Relaxed structures: Al4Ga3As7

The Ga and Al atoms of Al4Ga3As7 were arranged in different patterns on the sites that they share. All patterns used one cell of 14 atoms with 7 of these sites, and the atoms and the lattice relaxed.

Al4Ga3As7 (R3m), R3m order with 14% unlike pairs, relaxed in PBE (VASP):
{"group": "R3m", "cell": {"a": 4.059, "c": 69.561}, "sites": [["Al", "3a", 0, 0, 0.0358], ["Al", "3a", 0, 0, 0.1784], ["Al", "3a", 0, 0, 0.4642], ["Al", "3a", 0, 0, 0.75], ["As", "3a", 0, 0, 0.0002], ["As", "3a", 0, 0, 0.1427], ["As", "3a", 0, 0, 0.2857], ["As", "3a", 0, 0, 0.4285], ["As", "3a", 0, 0, 0.5714], ["As", "3a", 0, 0, 0.7143], ["As", "3a", 0, 0, 0.8569], ["Ga", "3a", 0, 0, 0.3215], ["Ga", "3a", 0, 0, 0.6071], ["Ga", "3a", 0, 0, 0.8927]]}

Al4Ga3As7 (R3m), R3m order with 43% unlike pairs, relaxed in PBE (VASP):
{"group": "R3m", "cell": {"a": 4.059, "c": 69.559}, "sites": [["Al", "3a", 0, 0, 0.1072], ["Al", "3a", 0, 0, 0.2499], ["Al", "3a", 0, 0, 0.6785], ["Al", "3a", 0, 0, 0.8214], ["As", "3a", 0, 0, 0.0002], ["As", "3a", 0, 0, 0.1429], ["As", "3a", 0, 0, 0.2856], ["As", "3a", 0, 0, 0.4288], ["As", "3a", 0, 0, 0.5716], ["As", "3a", 0, 0, 0.7142], ["As", "3a", 0, 0, 0.857], ["Ga", "3a", 0, 0, 0.393], ["Ga", "3a", 0, 0, 0.5358], ["Ga", "3a", 0, 0, 0.9644]]}
